Crystal record: TaMo2Si3C6 (P3m1)

TaMo2Si3C6 was built from NbMo2Si3C6 (P3m1; itself made from SiC by substitution) by replacing Nb by Ta.

Structure relaxed by r2SCAN in the program VASP. Also run on that structure: the hybrid HSE06 (VASP). Relaxed separately: PBEsol (VASP).

Computing times, on virtual CPUs of a shared Intel Xeon server
Method | k-points | One run
r2SCAN (VASP) | 11×11×2 | not given
r2SCAN (GPAW) | 11×11×2 | 2.7 min on 6 CPUs
PBEsol (VASP) | 11×11×2 | not given
SCAN (VASP) | 11×11×2 | not given
TASK (VASP) | 11×11×2 | not given
HSE06 (VASP) | 10×10×2 | not given
N12-SX (VASP) | 10×10×2 | not given
One run is the wall time to compute the 12-atom cell from scratch, at fixed geometry with those k-points, plus any analysis of its bands, orbitals and charges, which differs between methods. HSE06 (VASP) takes its exact exchange from every second k-point along each axis. N12-SX (VASP) takes its exact exchange from every second k-point along each axis.

The formation energy's elemental references include diamond-cubic C. HSE06 tends to make a metal's bands too wide and its moments too large, so a GGA is often nearer to measurement. The density of states is a broadened average over interpolated bands, and can be 20% or more from the value at the Fermi level itself.

Property | r2SCAN | HSE06 | PBEsol
Formation energy (eV/atom) | 0.097 | n/a | 0.179
Volume per atom (Å³) | 11.78 | n/a | 11.65
Density of states within 0.4 eV of E_F (states/eV per atom) | 0.40 | 0.27 | 0.42

It has no band gap in r2SCAN, and the states at the Fermi level are mainly Mo d. It has none in HSE06 or N12-SX either.

At 0 K, the machine-learned potential PET-OMat-S finds no imaginary vibration in a supercell of 48 atoms. In r2SCAN it is unstable against its elements.

data_TaMo2Si3C6
_symmetry_space_group_name_H-M 'P3m1'
_symmetry_Int_Tables_number 156
_cell_length_a 3.139
_cell_length_b 3.139
_cell_length_c 16.564
_cell_angle_alpha 90
_cell_angle_beta 90
_cell_angle_gamma 120
loop_
_atom_site_label
_atom_site_fract_x
_atom_site_fract_y
_atom_site_fract_z
C1 0 0 0.89
C2 0 0 0.3735
C3 0.3333 0.6667 0.7067
C4 0.6667 0.3333 0.1912
C5 0.6667 0.3333 0.5571
C6 0.3333 0.6667 0.0404
Si1 0.6667 0.3333 0.6729
Si2 0.3333 0.6667 0.1573
Si3 0 0 0.0051
Ta1 0 0 0.4976
Mo1 0.3333 0.6667 0.8352
Mo2 0.6667 0.3333 0.3191